Crystal record: Rb6TaNbSe6Te2 (Cm)

Rb6TaNbSe6Te2 was built from Rb3NbSe3Te (R3m) by rearranging the Se and Te atoms into a pattern of space group Cm, then replacing 50% of the Nb by Ta in an ordered pattern.

How was it computed?
The geometry is from HSE06 (VASP, 450 eV cutoff) under symmetry constraints. Values from r2SCAN (VASP) follow a separate relaxation.

Computing times, on virtual CPUs of a shared Intel Xeon server
Method | k-points | One run
HSE06 (VASP) | 2×2×2 | 8.4 min on 16 CPUs
r2SCAN (VASP) | 3×3×3 | 5.3 min on 4 CPUs
SCAN (VASP) | 3×3×3 | 9.8 min on 2 CPUs
mTASK (VASP) | 3×3×3 | 7.2 min on 2 CPUs
sX-LDA (VASP) | 2×2×2 | 7.2 min on 16 CPUs
One run is the wall time to compute the 16-atom cell from scratch, at fixed geometry with those k-points, plus any analysis of its bands, orbitals and charges, which differs between methods. Semilocal runs correct the energies, forces and stresses of HSE06 (VASP) for a coarse k-mesh, and a single run's time leaves them out.

Spin-orbit coupling is left out of the properties listed below, though the crystal holds Te. The HSE06 k-mesh is coarse, which can put its gap about 0.05 eV off.

Where are the atoms?
data_Rb6TaNbSe6Te2
_symmetry_space_group_name_H-M 'Cm'
_symmetry_Int_Tables_number 8
_cell_length_a 13.134
_cell_length_b 10.849
_cell_length_c 8.772
_cell_angle_alpha 90
_cell_angle_beta 90.02
_cell_angle_gamma 90
loop_
_atom_site_label
_atom_site_fract_x
_atom_site_fract_y
_atom_site_fract_z
Se1 0.176 0.3234 0.4549
Se2 0.1868 0.1763 0.9556
Se3 0.5336 0 0.1326
Te1 0.0052 0 0.6454
Rb1 0.4231 0.2315 0.3893
Rb2 0.4396 0.2315 0.889
Rb3 0.7075 0 0.7862
Rb4 0.1552 0 0.2874
Ta1 0.6814 0 0.2948
Nb1 0.1815 0 0.7956
Te2 0.8573 0 0.1446
Se4 0.3295 0 0.6337

What does the calculation predict?
Band gap (eV): HSE06 gives 2.54, r2SCAN gives 2.02
Formation energy (eV/atom): HSE06 gives −1.167, r2SCAN gives −1.250
Volume per atom (Å³): HSE06 gives 39.06, r2SCAN gives 38.39

In HSE06 the gap is direct in this ordered cell; the valence edge is mainly Te p and Se p; the conduction edge is mainly Nb d and Ta d. The machine-learned potential PET-OMAD-S+D3(BJ) disagrees on the volume per atom, giving 33.77 Å³.

What is known of its stability?
At 0 K, the machine-learned potential PET-OMAD-S+D3(BJ) finds no imaginary vibration at the zone centre.